Relaxed structures: MgPd2Cu

Films of MgPd2Cu with (110) faces were cut to different thicknesses. Each has the bulk's composition, and bare surfaces. The in-plane lattice was held at the bulk's, and all atoms relaxed.

MgPd2Cu (Fm-3m), relaxed in PBEsol:
{"group": "Fm-3m", "cell": {"a": 6.074}, "sites": [["Cu", "4b", 0, 0, 0.5], ["Mg", "4a", 0, 0, 0], ["Pd", "8c", 0.25, 0.25, 0.25]]}

The (110) surface of MgPd2Cu (Fm-3m), 4.3 Å film, relaxed in r2SCAN:
8
Lattice="4.316 0 0 0 6.1038 0 0 0 15.1462" pbc="T T F"
Mg 2.158 3.052 6.248
Cu 2.158 0 6.539
Pd 0 1.43 6.648
Pd 0 4.674 6.648
Pd 2.158 1.622 8.498
Pd 2.158 4.482 8.498
Cu 0 3.052 8.607
Mg 0 0 8.899

The (110) surface of MgPd2Cu (Fm-3m), 4.3 Å film, relaxed in PBEsol:
8
Lattice="4.2949 0 0 0 6.0739 0 0 0 15.1462" pbc="T T F"
Mg 2.147 3.037 6.221
Cu 2.147 0 6.533
Pd 0 1.412 6.669
Pd 0 4.662 6.669
Pd 2.147 1.625 8.477
Pd 2.147 4.449 8.477
Cu 0 3.037 8.613
Mg 0 0 8.926

The (110) surface of MgPd2Cu (Fm-3m), 6.4 Å film, relaxed in r2SCAN:
12
Lattice="4.316 0 0 0 6.1038 0 0 0 17.2924" pbc="T T F"
Mg 2.158 3.052 6.374
Cu 2.158 0 6.558
Pd 0 1.486 6.572
Pd 0 4.618 6.572
Mg 0 0 8.646
Pd 2.158 1.571 8.646
Cu 0 3.052 8.646
Pd 2.158 4.533 8.646
Cu 2.158 0 10.734
Pd 0 1.486 10.72
Pd 0 4.618 10.72
Mg 2.158 3.052 10.919

The (110) surface of MgPd2Cu (Fm-3m), 6.4 Å film, relaxed in PBEsol:
12
Lattice="4.2949 0 0 0 6.0739 0 0 0 17.2924" pbc="T T F"
Mg 2.147 3.037 6.354
Cu 2.147 0 6.574
Pd 0 1.476 6.586
Pd 0 4.598 6.586
Mg 0 0 8.646
Pd 2.147 1.577 8.646
Cu 0 3.037 8.646
Pd 2.147 4.497 8.646
Cu 2.147 0 10.718
Pd 0 1.476 10.707
Pd 0 4.598 10.707
Mg 2.147 3.037 10.938

The (110) surface of MgPd2Cu (Fm-3m), 8.6 Å film, relaxed in r2SCAN:
16
Lattice="4.316 0 0 0 6.1038 0 0 0 19.4386" pbc="T T F"
Mg 2.158 3.052 6.298
Cu 2.158 0 6.465
Pd 0 1.465 6.61
Pd 0 4.639 6.61
Pd 2.158 1.535 8.562
Pd 2.158 4.568 8.562
Cu 0 3.052 8.67
Mg 0 0 8.757
Mg 2.158 3.052 10.682
Cu 2.158 0 10.768
Pd 0 1.516 10.877
Pd 0 4.587 10.877
Pd 2.158 1.587 12.829
Pd 2.158 4.517 12.829
Cu 0 3.052 12.973
Mg 0 0 13.141

The (110) surface of MgPd2Cu (Fm-3m), 8.6 Å film, relaxed in PBEsol:
16
Lattice="4.2949 0 0 0 6.0739 0 0 0 19.4386" pbc="T T F"
Mg 2.147 3.037 6.277
Cu 2.147 0 6.468
Pd 0 1.454 6.636
Pd 0 4.62 6.636
Pd 2.147 1.533 8.547
Pd 2.147 4.541 8.547
Cu 0 3.037 8.691
Mg 0 0 8.779
Cu 2.147 0 10.748
Mg 2.147 3.037 10.66
Pd 0 1.504 10.891
Pd 0 4.57 10.891
Pd 2.147 1.583 12.802
Pd 2.147 4.491 12.802
Cu 0 3.037 12.97
Mg 0 0 13.162

The (110) surface of MgPd2Cu (Fm-3m), 10.7 Å film, relaxed in r2SCAN:
20
Lattice="4.316 0 0 0 6.1038 0 0 0 21.5848" pbc="T T F"
Mg 2.158 3.052 6.34
Cu 2.158 0 6.512
Pd 0 1.467 6.583
Pd 0 4.637 6.583
Pd 2.158 1.543 8.61
Cu 0 3.052 8.612
Pd 2.158 4.561 8.61
Mg 0 0 8.702
Cu 2.158 0 10.792
Pd 0 1.555 10.792
Mg 2.158 3.052 10.792
Pd 0 4.549 10.792
Mg 0 0 12.883
Pd 2.158 1.543 12.975
Cu 0 3.052 12.972
Pd 2.158 4.561 12.975
Pd 0 1.467 15.002
Pd 0 4.637 15.002
Cu 2.158 0 15.072
Mg 2.158 3.052 15.244

The (110) surface of MgPd2Cu (Fm-3m), 10.7 Å film, relaxed in PBEsol:
20
Lattice="4.2949 0 0 0 6.0739 0 0 0 21.5848" pbc="T T F"
Mg 2.147 3.037 6.333
Cu 2.147 0 6.529
Pd 0 1.453 6.612
Pd 0 4.621 6.612
Pd 2.147 1.543 8.613
Cu 0 3.037 8.626
Pd 2.147 4.531 8.613
Mg 0 0 8.722
Cu 2.147 0 10.792
Pd 0 1.55 10.792
Mg 2.147 3.037 10.792
Pd 0 4.524 10.792
Mg 0 0 12.863
Pd 2.147 1.543 12.971
Cu 0 3.037 12.959
Pd 2.147 4.531 12.971
Pd 0 1.453 14.973
Pd 0 4.621 14.973
Cu 2.147 0 15.056
Mg 2.147 3.037 15.251
